Relaxed structures: In3GaSb4

In In3GaSb4, every Sb atom was replaced by N, As or Bi. Each began in the structure of In3GaSb4, and the atoms and the lattice relaxed within its symmetry.

In3GaSb4 (I-42m), relaxed in PBEsol (our DFT code):
{"group": "I-42m", "cell": {"a": 6.418, "c": 12.821}, "sites": [["Ga", "2b", 0, 0, 0.5], ["In", "2a", 0, 0, 0], ["In", "4d", 0, 0.5, 0.25], ["Sb", "8i", 0.2387, 0.2387, 0.6206]]}

In3GaSb4 (I-42m), relaxed in SOGGA11 (VASP):
{"group": "I-42m", "cell": {"a": 6.484, "c": 12.934}, "sites": [["Ga", "2b", 0, 0, 0.5], ["In", "2a", 0, 0, 0], ["In", "4d", 0, 0.5, 0.25], ["Sb", "8i", 0.2369, 0.2369, 0.6199]]}

In3GaN4 (I-42m), relaxed in SOGGA11 (VASP):
{"group": "I-42m", "cell": {"a": 4.891, "c": 9.718}, "sites": [["Ga", "2b", 0, 0, 0.5], ["In", "2a", 0, 0, 0], ["In", "4d", 0, 0.5, 0.25], ["N", "8i", 0.2313, 0.2313, 0.6169]]}

In3GaAs4 (I-42m), relaxed in SOGGA11 (VASP):
{"group": "I-42m", "cell": {"a": 6.029, "c": 12.022}, "sites": [["As", "8i", 0.2356, 0.2356, 0.6192], ["Ga", "2b", 0, 0, 0.5], ["In", "2a", 0, 0, 0], ["In", "4d", 0, 0.5, 0.25]]}

In3GaBi4 (I-42m), relaxed in r2SCAN (our DFT code):
{"group": "I-42m", "cell": {"a": 6.656, "c": 13.301}, "sites": [["Bi", "8i", 0.2389, 0.2389, 0.6208], ["Ga", "2b", 0, 0, 0.5], ["In", "2a", 0, 0, 0], ["In", "4d", 0, 0.5, 0.25]]}

In3GaBi4 (I-42m), relaxed in PBEsol (our DFT code):
{"group": "I-42m", "cell": {"a": 6.623, "c": 13.234}, "sites": [["Bi", "8i", 0.2392, 0.2392, 0.6208], ["Ga", "2b", 0, 0, 0.5], ["In", "2a", 0, 0, 0], ["In", "4d", 0, 0.5, 0.25]]}

In3GaBi4 (I-42m), relaxed in SOGGA11 (VASP):
{"group": "I-42m", "cell": {"a": 6.65, "c": 13.274}, "sites": [["Bi", "8i", 0.2372, 0.2372, 0.62], ["Ga", "2b", 0, 0, 0.5], ["In", "2a", 0, 0, 0], ["In", "4d", 0, 0.5, 0.25]]}

In3GaBi4 (I-42m), relaxed in r2SCAN+D3(BJ)-ATM (our DFT code):
{"group": "I-42m", "cell": {"a": 6.626, "c": 13.237}, "sites": [["Bi", "8i", 0.239, 0.239, 0.6207], ["Ga", "2b", 0, 0, 0.5], ["In", "2a", 0, 0, 0], ["In", "4d", 0, 0.5, 0.25]]}

In3GaAs4 (I-42m), held on the lattice of In3GaSb4, relaxed in r2SCAN (our DFT code):
{"group": "I-42m", "cell": {"a": 6.452, "c": 12.888}, "sites": [["As", "8i", 0.2383, 0.2383, 0.6206], ["Ga", "2b", 0, 0, 0.5], ["In", "2a", 0, 0, 0], ["In", "4d", 0, 0.5, 0.25]]}

In3GaAs4 (I-42m), held on the lattice of In3GaSb4, relaxed in PBEsol (our DFT code):
{"group": "I-42m", "cell": {"a": 6.418, "c": 12.823}, "sites": [["As", "8i", 0.2385, 0.2385, 0.6207], ["Ga", "2b", 0, 0, 0.5], ["In", "2a", 0, 0, 0], ["In", "4d", 0, 0.5, 0.25]]}
